Na2AgMnO3 (P42/mnm)

The starting structure is that of Na3AuO3 (P42/mnm), with Au replaced by Mn, and the Na on one of its sites replaced by Ag.

Method
VASP relaxed the atoms and the lattice in PBE+U, with PBE PAW potentials (O, Na_pv, Mn_pv, Ag), a 520 eV cutoff, Gaussian smearing of 0.05 eV, U = 3.9 eV on Mn d and 3×3×5 k-points along the computed cell's own vectors. r2SCAN was run once at that geometry, with no U, from the same starting spins. The spins are collinear and spin–orbit coupling is left out, so no moment has an orbital part. An atom's moment is the part within a sphere round it, so the atoms' moments needn't add up to the cell's. In a test, such moments on V to Ni lay typically 0.2 to 0.4 μB from measured ordered moments. In a test, a search of spin orders like the one below ended with antiparallel spins for three in four known antiferromagnets, and with parallel ones for seven in eight ferromagnets.

Computing times, on virtual CPUs of a shared server
Method | k-points | Work | Runs | Total CPU time
PBE+U (VASP) | 3×3×5 | 1 cell of 28 atoms, relaxed | 5 | 3.6 h
r2SCAN (VASP) | 3×3×5 | 1 cell of 28 atoms, fixed geometry | 1 | 1.9 h
A total includes any relaxation, mostly from another method's geometry, and further runs for band edges, spin states, other properties or references, whose cells and meshes can differ.

In a metal, r2SCAN tends to overstate moments. The PBE+U formation energy is against the pure elements, each relaxed by the same method but with no U on Mn. It includes the fitted corrections of Wang et al. (2021) that the Materials Project uses: −0.687 eV for each O and −1.668 eV for each Mn. In a test on known compounds, such values lay typically 0.05 eV per atom from measured enthalpies, and over 0.18 in one case of ten. It doesn't show whether the crystal is stable against other compounds.

Results
Property | Method and value
Net spin moment of the 28-atom cell | PBE+U gives 15.15 μB, r2SCAN gives 14.53 μB
Formation energy | PBE+U gives −1.447 eV/atom
Volume | PBE+U gives 13.56 Å³ per atom

In PBE+U the state given has parallel spins, and no gap or one of under 0.1 eV. Its spins started with sizes of 5 μB on Mn. The crystal was first relaxed from a start with parallel spins, and two other patterns of signs were then tried at that geometry. The first state is the one given. The nearest other had antiparallel spins that cancel, and lay 17 meV per atom of Mn above it. An order that wasn't tried may lie lower. The relaxation kept the symmetry of the atoms and their starting spins. Any distortions of under 0.02 Å were then averaged out. r2SCAN reached another spin state than PBE+U did.

Structure
The crystal is tetragonal (P42/mnm). Its 28-atom cell in extended XYZ format, in Å:
28
Lattice="9.0702 0 0 0 9.0702 0 0 0 4.6162" pbc="T T T"
O 3.615 5.456 0
O 7.485 5.584 0
O 1.049 6.12 2.308
O 5.584 7.485 0
O 2.95 8.022 2.308
O 8.15 8.15 2.308
O 0.92 0.92 2.308
O 6.12 1.049 2.308
O 3.487 1.585 0
O 8.022 2.95 2.308
O 1.585 3.487 0
O 5.456 3.615 0
Na 1.082 5.673 0
Na 7.933 5.617 2.308
Na 3.397 7.988 0
Na 5.617 7.933 2.308
Na 3.453 1.138 2.308
Na 5.673 1.082 0
Na 1.138 3.453 2.308
Na 7.988 3.397 0
Mn 5.617 5.617 0
Mn 1.081 7.989 2.308
Mn 7.989 1.081 2.308
Mn 3.454 3.454 0
Ag 3.433 5.637 2.308
Ag 7.968 7.968 0
Ag 1.102 1.102 0
Ag 5.637 3.433 2.308

Spin moments in μB, in the same order of atoms:
PBE+U: −0.05 −0.03 −0.03 −0.03 −0.03 −0.05 −0.05 −0.03 −0.03 −0.03 −0.03 −0.05 0.00 0.00 0.00 0.00 0.00 0.00 0.00 0.00 3.75 3.75 3.75 3.75 0.01 0.01 0.01 0.01
r2SCAN: −0.05 0.02 0.02 0.02 0.02 −0.05 −0.05 0.02 0.02 0.02 0.02 −0.05 0.00 0.00 0.00 0.00 0.00 0.00 0.00 0.00 3.51 3.51 3.51 3.51 −0.02 −0.02 −0.02 −0.02